Relaxed structures: SiGe

In SiGe, every Si atom was replaced by Pd, In or Pb. Each began in the structure of SiGe, and the atoms and the lattice relaxed within its symmetry.

PdGe (I-4m2), unstable to distortion according to a learned potential, relaxed in PBEsol:
{"group": "I-4m2", "cell": {"a": 4.908, "c": 2.757}, "sites": [["Ge", "2a", 0, 0, 0], ["Pd", "2c", 0, 0.5, 0.25]]}

PbGe (I-4m2), unstable to distortion according to a learned potential, relaxed in PBEsol:
{"group": "I-4m2", "cell": {"a": 5.616, "c": 3.163}, "sites": [["Ge", "2a", 0, 0, 0], ["Pb", "2c", 0, 0.5, 0.25]]}
